Crystal record: Ru2Co8In5Ga (I4/mmm)

This crystal was modelled from FeCo4Ga3 (P4/mmm) by replacing Fe by Ru, then replacing 83.3% of the Ga by In in an ordered pattern.

We optimised the atoms and lattice with plane-wave PBEsol in VASP, keeping the symmetry. We then ran r2SCAN (VASP) on the result. For comparison we relaxed it with the machine-learned potential PET-OMat-S.

Computing times, on virtual CPUs of a shared Intel Xeon server
Method | k-points | One run
PBEsol (VASP) | 8×8×8 | not given
r2SCAN (VASP) | 8×8×8 | not given
PET-OMat-S | n/a | under 1 s on 1 CPU
PBEsol+DMFT (w2dynamics) | 8×8×8 | 15 min on 16 CPUs
One run is the wall time to compute the 16-atom cell from scratch, at fixed geometry with those k-points, plus any analysis of its bands, orbitals and charges, which differs between methods. DMFT's k-points and times are for primitive cells, which can have fewer atoms, and one run covers its bands and all the iterations of its loop.

The density of states is a broadened average over interpolated bands, and can be 20% or more from the value at the Fermi level itself. The spins were started parallel, and another order may lie lower.

The crystal is tetragonal (I4/mmm). Its primitive cell in POSCAR format:
Ru2Co8In5Ga
1.0
-2.9726 2.9726 0
-2.9726 -2.9726 0
2.9726 0 12.328
Ru Co Ga In
2 8 1 5
Direct
0 0 0.0001
0.5 0.5 0.9999
0.0562 0.5562 0.1123
0.5562 0.0562 0.1123
0.4438 0.9438 0.8877
0.9438 0.4438 0.8877
0.191 0.691 0.382
0.691 0.191 0.382
0.309 0.809 0.618
0.809 0.309 0.618
0.25 0.25 0.5
0.75 0.75 0.5
0.1242 0.1242 0.2484
0.6234 0.6234 0.2468
0.3758 0.3758 0.7516
0.8766 0.8766 0.7532

At 0 K, PET-OMat-S finds no imaginary vibration in a supercell of 64 atoms. In PBEsol it is unstable against its elements.

Property | PBEsol | PET-OMat-S | r2SCAN
Formation energy (eV/atom) | 0.130 | 0.154 | n/a
Spin moment per atom (μB) | 0.49 | n/a | 0.76
Volume per atom (Å³) | 13.62 | 14.32 | n/a
Bulk modulus (GPa) | n/a | 139 | n/a
Density of states within 0.4 eV of E_F (states/eV per atom) | 0.96 | n/a | 0.57

It has no band gap in PBEsol, and the states at the Fermi level are mainly Co d and Ru d. Dynamical mean-field theory (PBEsol+DMFT in w2dynamics; U = 7.3 eV and J = 0.88 eV on Co d; U = 4.7 eV and J = 0.62 eV on Ru d) describes the paramagnet at 600 K. Such results depend on U and J. The paramagnet is a Fermi liquid. It has a mass enhancement of 2.1 and unscreened d moments of up to 0.8 μB.